Orthorhombic CuNb5 from first principles

This crystal was modelled from TiMo5 (Cmmm) by replacing Ti by Ta, then replacing Mo by Nb, then replacing Ta by Cu.

Method
Structure relaxed by PBEsol in a DFT program. Relaxed separately: the hybrid HSE06, the machine-learned potential PET-OMat-S and r2SCAN.

Computing times, on virtual CPUs of a shared AMD EPYC server
Method | k-points | One run
PBEsol | 8×8×8 | 34 s on 1 CPU
r2SCAN | 8×8×8 | 29 s on 1 CPU
HSE06 | 7×7×7 | 44 s on 4 CPUs
PET-OMat-S | n/a | under 1 s on 1 CPU
One run is the wall time to compute the 6-atom cell from scratch, at fixed geometry with those k-points, plus any analysis of its bands, orbitals and charges, which differs between methods.

HSE06 tends to make a metal's bands too wide and its moments too large, so a GGA is often nearer to measurement. The density of states is a broadened average over interpolated bands, and can be 20% or more from the value at the Fermi level itself.

Structure
Orthorhombic, Cmmm (No. 65), with a = 4.532 Å, b = 9.793 Å, c = 4.522 Å
Cu 2a (0, 0, 0)
Nb 2c (0, 1/2, 1/2), 4i (0, 0.337, 0), 4j (0, 0.166, 1/2)

Properties
Property | PBEsol | HSE06 | PET-OMat-S | r2SCAN
Formation energy (eV/atom) | 0.111 | 0.131 | 0.128 | 0.110
Volume per atom (Å³) | 16.73 | 17.06 | 17.48 | 17.16
Bulk modulus (GPa) | 181 | 177 | 159 | 174
Density of states at E_F (states/eV per atom) | 0.81 | 0.64 | n/a | 0.79
Shear modulus (GPa) | 49 | 43 | 30 | 44
Debye temperature from elasticity (K) | 310 | 294 | 246 | 297
Highest phonon at Γ (cm⁻¹) | 222 | 225 | 214 | 221

It has no band gap in PBEsol, and the states at the Fermi level are mainly Nb d. It has none in HSE06 either.

Stability
At 0 K, PBEsol finds no imaginary vibration at the zone centre. In PBEsol it is unstable against its elements.